TiAu2 (P4/nmm)

This crystal was built from TiAg2 (P4/nmm) by replacing Ag by Au.

The geometry is from r2SCAN (our DFT code, 500 eV cutoff) under symmetry constraints. Values from PBEsol (our DFT code) follow a separate relaxation.

Computing times, on virtual CPUs of a shared AMD EPYC server
Method | k-points | One run
r2SCAN (our DFT code) | 12×12×3 | 32 s on 1 CPU
PBEsol (our DFT code) | 12×12×3 | 27 s on 1 CPU
r2SCAN+rVV10 (VASP) | 12×12×3 | not given
OFR2 (VASP) | 12×12×3 | not given
HSE06 (our DFT code) | 10×10×3 | 49 s on 4 CPUs
HISS (our DFT code) | 10×10×3 | 54 s on 4 CPUs
PBEsol+DMFT (w2dynamics) | 10×10×4 | not given
One run is the wall time to compute the 6-atom cell from scratch, at fixed geometry with those k-points, plus any analysis of its bands, orbitals and charges, which differs between methods. DMFT's k-points and times are for primitive cells, which can have fewer atoms, and one run covers its bands and all the iterations of its loop.

The cell's proportions changed by 54% as it relaxed. The plasma energy is the unscreened one, from the bands' slopes on the Fermi surface, which was sampled on a fine grid of its own, and not on the k-mesh. It is not the plasmon's energy, which is shifted by transitions between bands. Among metals that have been measured, Drude fits to optical data mostly come within 10% of such values for simple and noble metals. They are up to about 40% lower for transition metals and their compounds, and lower still for strongly correlated ones. The mean over directions is a root mean square, and can be far from the value in any one direction: here the values in the basal plane and along c differ by a factor of up to 1.7. Spin-orbit coupling can matter with Au: in tests on metals with 5d elements, it lowered the plasma energy by 5% typically and 17% at most. The resistivity is only the part that phonons cause in a perfect, ordered crystal, by the Boltzmann equation with harmonic phonons and no thermal expansion. In tests, half of 74 compounds measured 1.1 to 2 times r2SCAN's value, or 1.2 to 2.1 times PBEsol's, in part from their defects. A quarter measured more, carbides often several times as much, and a few about a third less than was computed. Spin-orbit coupling is left out, and can matter with Au: in tests with Ta, W, Re, Ir and Pt, leaving it out put the resistivity 4 to 36% low. The mean over directions is the inverse of the mean conductivity, and is near a polycrystal's value.

The crystal is tetragonal (P4/nmm). Its primitive cell in POSCAR format:
TiAu2
1.0
3.3805 0 0
0 3.3805 0
0 0 8.991
Ti Au
2 4
Direct
0.5 0 0.0902
0 0.5 0.9098
0.5 0 0.414
0 0.5 0.586
0.5 0 0.762
0 0.5 0.238

At 0 K, r2SCAN finds no imaginary vibration in a supercell of 192 atoms.

Property | r2SCAN | PBEsol
Formation energy (eV/atom) | −0.327 | −0.323
Volume per atom (Å³) | 17.12 | 16.66
Resistivity from phonons at 300 K (mean over directions), in μΩ cm | 16.9 | 14.7
Drude plasma energy (mean over directions), in eV | 4.07 | 4.14

It has no band gap in r2SCAN. It has none in HSE06 or HISS either. The force field EAM has no result, as it relaxes the crystal to another structure. Dynamical mean-field theory (PBEsol+DMFT in w2dynamics; U = 3.7 eV and J = 0.57 eV on Ti d) describes the paramagnet at 600 K. Such results depend on U and J. The paramagnet is a Fermi liquid. It has a mass enhancement of 1.1 and no large unscreened d moment.